Relaxed structures: Mg2RhNiSb2

In Mg2RhNiSb2, one Sb atom in 8 was replaced by Si or Bi. All runs used one cell of 24 atoms, in which the atoms and the lattice relaxed.

Mg2RhNiSb2 (C2/c), relaxed in r2SCAN:
{"group": "C2/c", "cell": {"a": 8.545, "b": 12.415, "c": 6.001, "beta": 134.58}, "sites": [["Mg", "8f", 0.2442, 0.3607, 0.7443], ["Ni", "4e", 0, 0.0001, 0.25], ["Rh", "4e", 0, 0.4999, 0.25], ["Sb", "8f", 0.2347, 0.1272, 0.7348]]}

Mg2RhNiSb2 (C2/c), relaxed in PBEsol:
{"group": "C2/c", "cell": {"a": 8.496, "b": 12.382, "c": 5.97, "beta": 134.62}, "sites": [["Mg", "8f", 0.2444, 0.3597, 0.7444], ["Ni", "4e", 0, 0.0002, 0.25], ["Rh", "4e", 0, 0.5, 0.25], ["Sb", "8f", 0.2351, 0.1272, 0.7353]]}

Mg2RhNiSb2 (C2/c), relaxed in r2SCAN+SOC:
{"group": "C2/c", "cell": {"a": 8.544, "b": 12.414, "c": 6.002, "beta": 134.58}, "sites": [["Mg", "8f", 0.2441, 0.3607, 0.7442], ["Ni", "4e", 0, 0.0002, 0.25], ["Rh", "4e", 0, 0.4999, 0.25], ["Sb", "8f", 0.2347, 0.1273, 0.7348]]}

Mg2RhNiSb2 (C2/c), relaxed in HSE06:
{"group": "C2/c", "cell": {"a": 8.517, "b": 12.378, "c": 5.954, "beta": 134.28}, "sites": [["Mg", "8f", 0.2444, 0.3602, 0.7444], ["Ni", "4e", 0, 0.0002, 0.25], ["Rh", "4e", 0, 0.5, 0.25], ["Sb", "8f", 0.2347, 0.1268, 0.7348]]}

Mg2RhNiSb2 (C2/c), relaxed in HISS:
{"group": "C2/c", "cell": {"a": 8.497, "b": 12.338, "c": 5.936, "beta": 134.25}, "sites": [["Mg", "8f", 0.2451, 0.3604, 0.7451], ["Ni", "4e", 0, 0.0002, 0.25], ["Rh", "4e", 0, 0.5, 0.25], ["Sb", "8f", 0.2345, 0.1263, 0.7346]]}

Si substituting for Sb in Mg2RhNiSb2 (C2/c), 1 in 8, relaxed in r2SCAN:
24
Lattice="-2.9831 6.1903 -2.9672 -3.046 -6.227 -2.98 -6.0268 -0.0244 5.9449" pbc="T T T"
Ni -5.951 0.018 -4.375
Sb -4.452 -4.631 -2.964
Mg -4.47 -1.776 -2.976
Sb -7.45 -1.577 -2.994
Si -4.548 1.216 -2.962
Mg -4.569 4.185 -2.963
Rh -9.04 -0.015 -1.466
Ni -5.958 -0.004 -1.549
Rh -3.039 0.004 -1.494
Mg -4.497 1.766 -0.103
Mg -4.474 -4.491 -0.006
Mg -7.581 -1.787 -0.009
Sb -4.616 -1.607 0.008
Sb -7.439 1.593 -0.013
Mg -7.464 4.488 0.011
Rh -3.017 0.005 1.449
Rh -9.066 -0.01 1.502
Ni -6.066 -0.007 1.471
Sb -7.441 -1.595 2.983
Sb -4.621 1.567 2.964
Mg -7.657 1.755 2.975
Sb -7.632 4.628 2.972
Mg -7.546 -4.465 3.059
Ni -6.076 0.006 4.455

Si substituting for Sb in Mg2RhNiSb2 (C2/c), 1 in 8, relaxed in PBEsol:
24
Lattice="-2.9672 6.1816 -2.9517 -3.0181 -6.2116 -2.9623 -5.9862 -0.0198 5.9149" pbc="T T T"
Ni -5.929 0.016 -4.371
Sb -4.418 -4.62 -2.954
Mg -4.441 -1.782 -2.959
Sb -7.396 -1.572 -2.971
Si -4.525 1.213 -2.946
Mg -4.547 4.156 -2.948
Rh -8.973 0 -1.46
Ni -5.931 0.001 -1.525
Rh -3.015 0.001 -1.484
Mg -4.464 1.776 -0.107
Mg -4.424 -4.457 -0.005
Mg -7.53 -1.781 -0.004
Sb -4.586 -1.594 0.012
Sb -7.391 1.595 -0.005
Mg -7.414 4.472 0.011
Rh -2.986 0.01 1.447
Rh -9.006 -0.006 1.497
Ni -6.014 0.005 1.47
Sb -4.581 1.576 2.948
Sb -7.386 -1.583 2.967
Mg -7.609 1.77 2.961
Sb -7.581 4.626 2.955
Mg -7.488 -4.435 3.053
Ni -6.022 0.014 4.431

Si substituting for Sb in Mg2RhNiSb2 (C2/c), 1 in 8, relaxed in HSE06:
24
Lattice="-2.9975 6.1619 -2.9387 -3.0726 -6.2103 -2.9642 -6.0732 -0.0239 5.906" pbc="T T T"
Ni -5.982 -0.002 -4.349
Mg -4.496 -1.814 -2.955
Sb -7.511 -1.542 -2.976
Sb -4.492 -4.643 -2.937
Si -4.567 1.086 -2.937
Mg -4.569 4.246 -2.925
Rh -9.141 -0.009 -1.45
Ni -6.002 -0.028 -1.53
Rh -3.052 -0.01 -1.473
Mg -4.537 1.777 -0.107
Mg -4.529 -4.493 -0.014
Mg -7.63 -1.781 -0.013
Sb -4.642 -1.614 0.003
Sb -7.497 1.587 -0.021
Mg -7.518 4.467 0.024
Ni -6.104 -0.004 1.438
Rh -3.095 0.02 1.448
Rh -9.114 -0.022 1.488
Sb -4.676 1.579 2.945
Mg -7.618 -4.437 3.036
Sb -7.485 -1.573 2.97
Mg -7.698 1.736 2.959
Sb -7.672 4.602 2.97
Ni -6.095 0.006 4.442

Si substituting for Sb in Mg2RhNiSb2 (C2/c), 1 in 8, relaxed in HISS:
24
Lattice="-3.0064 6.1559 -2.9324 -3.0709 -6.1966 -2.9525 -6.0812 -0.0212 5.8889" pbc="T T T"
Ni -6.003 -0.008 -4.347
Sb -7.519 -1.536 -2.964
Sb -4.49 -4.641 -2.935
Mg -4.506 -1.829 -2.946
Si -4.592 1.003 -2.932
Mg -4.555 4.377 -2.92
Ni -6.026 -0.034 -1.519
Rh -3.075 0.005 -1.473
Rh -9.148 -0.001 -1.448
Mg -4.554 1.767 -0.093
Mg -4.538 -4.486 -0.01
Mg -7.634 -1.767 -0.003
Sb -4.643 -1.599 0.004
Sb -7.507 1.581 -0.012
Mg -7.535 4.468 0.018
Ni -6.097 -0.001 1.436
Rh -9.141 -0.018 1.486
Rh -3.093 0.027 1.45
Sb -4.681 1.579 2.939
Mg -7.691 1.725 2.947
Mg -7.623 -4.425 3.024
Sb -7.493 -1.55 2.968
Sb -7.682 4.603 2.953
Ni -6.076 0.016 4.424

Bi substituting for Sb in Mg2RhNiSb2 (C2/c), 1 in 8, relaxed in r2SCAN:
24
Lattice="-3.0539 6.2213 -3.0104 -3.0539 -6.2211 -3.01 -6.1047 -0.0002 6.0172" pbc="T T T"
Ni -6.124 -0.012 -4.538
Sb -4.49 -4.642 -3.012
Mg -4.548 -1.72 -3.012
Sb -7.538 -1.586 -3.02
Bi -4.686 1.679 -3.012
Mg -4.597 4.592 -3.011
Rh -9.161 -0.011 -1.511
Ni -6.14 -0.031 -1.478
Rh -3.046 -0.012 -1.5
Mg -4.658 -4.499 -0.001
Mg -7.665 -1.741 -0.001
Sb -4.665 -1.588 -0.007
Sb -7.54 1.57 -0.002
Mg -4.545 1.719 0.025
Mg -7.597 4.478 -0.001
Rh -9.128 -0.024 1.488
Ni -6.098 -0.008 1.505
Rh -3.075 0.001 1.514
Mg -7.59 -4.507 2.981
Sb -7.538 -1.589 3.015
Sb -4.676 1.583 3.011
Mg -7.646 1.713 3.008
Sb -7.719 4.634 3.015
Ni -6.082 -0.002 4.507

Bi substituting for Sb in Mg2RhNiSb2 (C2/c), 1 in 8, relaxed in PBEsol:
24
Lattice="-3.0313 6.2036 -2.9953 -3.0348 -6.2051 -2.9949 -6.0643 -0.0019 5.9884" pbc="T T T"
Ni -6.079 -0.012 -4.512
Sb -4.464 -4.63 -2.996
Mg -4.518 -1.728 -2.996
Sb -7.49 -1.583 -3.004
Bi -4.651 1.676 -2.996
Mg -4.561 4.568 -2.996
Rh -9.1 -0.015 -1.502
Ni -6.094 -0.033 -1.472
Rh -3.026 -0.01 -1.492
Mg -4.627 -4.475 0.001
Mg -7.61 -1.752 -0.001
Sb -4.629 -1.584 -0.005
Sb -7.493 1.56 -0.002
Mg -4.517 1.726 0.027
Mg -7.546 4.45 -0.001
Rh -9.072 -0.027 1.481
Ni -6.059 -0.011 1.498
Rh -3.051 0 1.508
Mg -7.543 -4.484 2.966
Sb -7.491 -1.585 3
Sb -4.643 1.574 2.996
Mg -7.595 1.718 2.993
Sb -7.663 4.619 2.999
Ni -6.045 -0.004 4.484

Bi substituting for Sb in Mg2RhNiSb2 (C2/c), 1 in 8, relaxed in r2SCAN+SOC:
24
Lattice="-3.0531 6.2198 -3.011 -3.0532 -6.2197 -3.0108 -6.1034 -0.0002 6.019" pbc="T T T"
Ni -6.126 -0.016 -4.544
Sb -4.488 -4.639 -3.015
Mg -4.546 -1.72 -3.013
Sb -7.534 -1.587 -3.02
Bi -4.69 1.681 -3.013
Mg -4.595 4.591 -3.014
Rh -9.155 -0.009 -1.511
Ni -6.146 -0.035 -1.472
Rh -3.045 -0.015 -1.498
Mg -4.658 -4.496 -0.001
Mg -7.664 -1.741 0
Sb -4.665 -1.587 -0.007
Sb -7.538 1.573 0
Mg -4.543 1.718 0.025
Mg -7.593 4.48 -0.001
Rh -9.126 -0.026 1.487
Ni -6.096 -0.007 1.505
Rh -3.071 0.001 1.515
Mg -7.587 -4.505 2.982
Sb -7.535 -1.587 3.015
Sb -4.675 1.583 3.012
Mg -7.646 1.712 3.009
Sb -7.717 4.632 3.015
Ni -6.078 -0.001 4.508

Bi substituting for Sb in Mg2RhNiSb2 (C2/c), 1 in 8, relaxed in HSE06:
24
Lattice="-3.0593 6.2033 -2.9879 -3.0612 -6.2041 -2.9876 -6.1129 -0.0011 5.9678" pbc="T T T"
Ni -6.148 -0.013 -4.508
Sb -4.5 -4.634 -2.992
Mg -4.56 -1.721 -2.992
Sb -7.553 -1.581 -3.002
Bi -4.695 1.665 -2.994
Mg -4.603 4.57 -2.99
Rh -9.17 -0.011 -1.502
Ni -6.16 -0.033 -1.469
Rh -3.056 -0.014 -1.489
Mg -4.667 -4.479 -0.005
Mg -7.676 -1.745 -0.004
Sb -4.674 -1.581 -0.011
Sb -7.551 1.562 -0.003
Mg -4.554 1.721 0.023
Mg -7.608 4.459 -0.002
Rh -9.136 -0.025 1.475
Ni -6.101 -0.008 1.493
Rh -3.083 0 1.499
Mg -7.603 -4.49 2.954
Sb -7.55 -1.58 2.991
Sb -4.682 1.574 2.989
Mg -7.657 1.716 2.983
Sb -7.729 4.628 2.991
Ni -6.084 -0.003 4.471

Bi substituting for Sb in Mg2RhNiSb2 (C2/c), 1 in 8, relaxed in HISS:
24
Lattice="-3.0534 6.184 -2.9781 -3.0543 -6.1843 -2.978 -6.1015 -0.0005 5.9499" pbc="T T T"
Ni -6.137 -0.014 -4.496
Sb -4.489 -4.622 -2.982
Mg -4.555 -1.712 -2.981
Sb -7.536 -1.569 -2.989
Bi -4.687 1.653 -2.983
Mg -4.591 4.554 -2.98
Rh -9.152 -0.01 -1.496
Ni -6.148 -0.033 -1.461
Rh -3.046 -0.013 -1.483
Mg -4.653 -4.466 -0.004
Mg -7.657 -1.737 -0.003
Sb -4.666 -1.569 -0.009
Sb -7.535 1.551 -0.002
Mg -4.549 1.713 0.024
Mg -7.598 4.45 -0.002
Rh -9.124 -0.024 1.473
Ni -6.089 -0.005 1.487
Rh -3.07 0 1.493
Mg -7.592 -4.476 2.946
Sb -7.533 -1.568 2.98
Sb -4.674 1.561 2.979
Mg -7.638 1.709 2.974
Sb -7.716 4.618 2.981
Ni -6.076 -0.002 4.46
